Crystal record: C4H9Cl2F3O3PTeSb (P21/c)

This crystal was built from C4H9Cl2F3O3PSSb (P21/c) by replacing S by Te.

Method
r2SCAN+D3(BJ): meta-GGA DFT (our DFT code), gave the structure
HSE06+D3(BJ): hybrid DFT (our DFT code), relaxed for itself

Computing times, on virtual CPUs of a shared AMD EPYC server
Method | k-points | One run
r2SCAN+D3(BJ) (our DFT code) | 3×2×2 | 98 s on 6 CPUs
MS-PBEl (VASP) | 3×2×2 | not given
r2SCAN+D3(BJ)-ATM (our DFT code) | 3×2×2 | 52 s on 6 CPUs
HISS+SOC (our DFT code) | 2×2×2 | 17 min on 16 CPUs
HSE06+D3(BJ) (our DFT code) | 2×2×2 | 1.8 min on 8 CPUs
One run is the wall time to compute the 96-atom cell from scratch, at fixed geometry with those k-points, plus any analysis of its bands, orbitals and charges, which differs between methods. Semilocal runs correct the energies, forces and stresses of HISS+SOC (our DFT code) and HSE06+D3(BJ) (our DFT code) for a coarse k-mesh, and a single run's time leaves them out.

An atom moved by 1.9 Å as the cell relaxed, so its bonds may not be those that it was built with. Spin-orbit coupling is left out of the properties listed below, though the crystal holds Sb and Te. The formation energy's elemental references include diamond-cubic C and orthorhombic P. HSE06+D3(BJ) (our DFT code): In tests on layered crystals, this functional made a layer's own lattice about 1% too small, and put the layers about 3% too close. The HSE06+D3(BJ) k-mesh is coarse, which can put its gap about 0.05 eV off.

Properties
Band gap (eV): r2SCAN+D3(BJ) gives 2.81, HSE06+D3(BJ) gives 3.70
Formation energy (eV/atom): r2SCAN+D3(BJ) gives −0.716, HSE06+D3(BJ) gives −0.666
Volume per atom (Å³): r2SCAN+D3(BJ) gives 13.05, HSE06+D3(BJ) gives 12.98
Bulk modulus (GPa): HSE06+D3(BJ) gives 13

In r2SCAN+D3(BJ) the gap is nearly direct; the valence edge is mainly O p.

Stability
At 0 K, r2SCAN+D3(BJ) finds no imaginary vibration at the zone centre.

Structure
Monoclinic, P21/c (No. 14), with a = 11.553 Å, b = 10.178 Å, c = 11.971 Å, β = 117.1°
H 4e (0.3271, 0.4037, 0.0264), 4e (0.3287, 0.2327, 0.4369), 4e (0.4399, 0.1009, 0.4644), 4e (0.7905, 0.3658, 0.0759), 4e (0.6741, 0.3348, 0.1320), 4e (0.1583, 0.8221, 0.2637), 4e (0.0344, 0.0898, 0.3225), 4e (0.0027, 0.0529, 0.1651), 4e (0.0625, 0.2102, 0.2295)
C 4e (0.3415, 0.1269, 0.4466), 4e (0.7697, 0.3752, 0.1558), 4e (0.0661, 0.1059, 0.2505), 4e (0.2964, 0.4920, 0.2691)
O 4e (0.5370, 0.4591, 0.2363), 4e (0.3874, 0.2490, 0.2220), 4e (0.4158, 0.0595, 0.0528)
F 4e (0.2030, 0.4183, 0.2753), 4e (0.6991, 0.1064, 0.1755), 4e (0.2591, 0.5166, 0.1472)
P 4e (0.2286, 0.0455, 0.3064)
Te 4e (0.4849, 0.3840, 0.3537)
Cl 4e (0.2047, 0.8665, 0.0520), 4e (0.1239, 0.3142, 0.4939)
Sb 4e (0.3170, 0.0804, 0.1475)